Relaxed structures: C2H6Cl5TaTe

In C2H6Cl5TaTe, every Te atom was replaced by S or Se. Each began in the structure of C2H6Cl5TaTe, and the atoms and the lattice relaxed within its symmetry.

C2H6Cl5TaS (Cmc21), relaxed in rVV10:
{"group": "Cmc2_1", "cell": {"a": 8.006, "b": 11.763, "c": 10.721}, "sites": [["C", "8b", 0.1726, 0.4449, 0.9989], ["Cl", "4a", 0, 0.0156, 0.239], ["Cl", "4a", 0, 0.1709, 0.9685], ["Cl", "4a", 0, 0.2788, 0.3902], ["Cl", "8b", 0.2085, 0.2712, 0.6828], ["H", "8b", 0.1624, 0.3807, 0.9251], ["H", "8b", 0.1661, 0.469, 0.4604], ["H", "8b", 0.2111, 0.0662, 0.5509], ["S", "4a", 0, 0.4289, 0.1085], ["Ta", "4a", 0, 0.2066, 0.1844]]}

C2H6Cl5TaS (Cmc21), relaxed in r2SCAN+rVV10:
{"group": "Cmc2_1", "cell": {"a": 7.972, "b": 11.751, "c": 10.785}, "sites": [["C", "8b", 0.1715, 0.4415, 0.9994], ["Cl", "4a", 0, 0.0187, 0.24], ["Cl", "4a", 0, 0.169, 0.972], ["Cl", "4a", 0, 0.2788, 0.3863], ["Cl", "8b", 0.2106, 0.2699, 0.6813], ["H", "8b", 0.1616, 0.4739, 0.4589], ["H", "8b", 0.1639, 0.3758, 0.9283], ["H", "8b", 0.2119, 0.066, 0.5508], ["S", "4a", 0, 0.4253, 0.1072], ["Ta", "4a", 0, 0.2072, 0.1839]]}

C2H6Cl5TaSe (Cmc21), relaxed in r2SCAN+D3(BJ):
{"group": "Cmc2_1", "cell": {"a": 8.03, "b": 11.893, "c": 10.807}, "sites": [["C", "8b", 0.1796, 0.445, 0.9956], ["Cl", "4a", 0, 0.0204, 0.2431], ["Cl", "4a", 0, 0.1731, 0.976], ["Cl", "4a", 0, 0.2778, 0.39], ["Cl", "8b", 0.2127, 0.2694, 0.6847], ["H", "8b", 0.164, 0.3782, 0.928], ["H", "8b", 0.1713, 0.4723, 0.4534], ["H", "8b", 0.2038, 0.0643, 0.5452], ["Se", "4a", 0, 0.4348, 0.1161], ["Ta", "4a", 0, 0.2071, 0.188]]}

C2H6Cl5TaSe (Cmc21), relaxed in r2SCAN+rVV10:
{"group": "Cmc2_1", "cell": {"a": 7.992, "b": 11.838, "c": 10.761}, "sites": [["C", "8b", 0.1804, 0.4456, 0.9953], ["Cl", "4a", 0, 0.0194, 0.2431], ["Cl", "4a", 0, 0.1734, 0.9754], ["Cl", "4a", 0, 0.2772, 0.3917], ["Cl", "8b", 0.2114, 0.269, 0.6851], ["H", "8b", 0.1641, 0.3783, 0.9275], ["H", "8b", 0.1722, 0.4713, 0.4528], ["H", "8b", 0.2022, 0.064, 0.545], ["Se", "4a", 0, 0.4358, 0.1166], ["Ta", "4a", 0, 0.2072, 0.1884]]}
